Relaxed structures: IrCo2

One point defect at a time was put into strained IrCo2: Co vacancy; Ir vacancy. The perfect cell has 24 atoms. Its lattice was held, and the atoms relaxed.

IrCo2 (Immm), under +4.5% of biaxial strain in the (010) plane, spin-polarized, relaxed in PBE (VASP):
{"group": "Immm", "cell": {"a": 2.745, "b": 3.423, "c": 7.997}, "sites": [["Co", "4i", 0, 0, 0.3263], ["Ir", "2a", 0, 0, 0]]}

A neutral Co vacancy in IrCo2 (Immm), under +4.5% of biaxial strain in the (010) plane, 24-atom cell, spin-polarized, relaxed in PBE (VASP):
{"group": "Fmm2", "cell": {"a": 6.846, "b": 10.978, "c": 15.994}, "sites": [["Co", "4a", 0, 0, 0.2929], ["Co", "4a", 0, 0, 0.4576], ["Co", "4a", 0, 0, 0.7818], ["Co", "8c", 0, 0.2377, 0.4615], ["Co", "8c", 0, 0.24, 0.2921], ["Co", "16e", 0.2404, 0.1215, 0.037], ["Co", "16e", 0.2473, 0.1275, 0.7118], ["Ir", "4a", 0, 0, 0.1305], ["Ir", "4a", 0, 0, 0.6215], ["Ir", "8c", 0, 0.2497, 0.6229], ["Ir", "16e", 0.2331, 0.1225, 0.8764]]}

A neutral Ir vacancy in IrCo2 (Immm), under +4.5% of biaxial strain in the (010) plane, 24-atom cell, spin-polarized, relaxed in PBE (VASP):
{"group": "Fmmm", "cell": {"a": 6.846, "b": 10.978, "c": 15.994}, "sites": [["Co", "8i", 0, 0, 0.1694], ["Co", "8i", 0, 0, 0.3375], ["Co", "16m", 0, 0.2458, 0.3403], ["Co", "32p", 0.2399, 0.1215, 0.0855], ["Ir", "4b", 0, 0, 0.5], ["Ir", "8h", 0, 0.2435, 0.5], ["Ir", "16k", 0.25, 0.1269, 0.25]]}
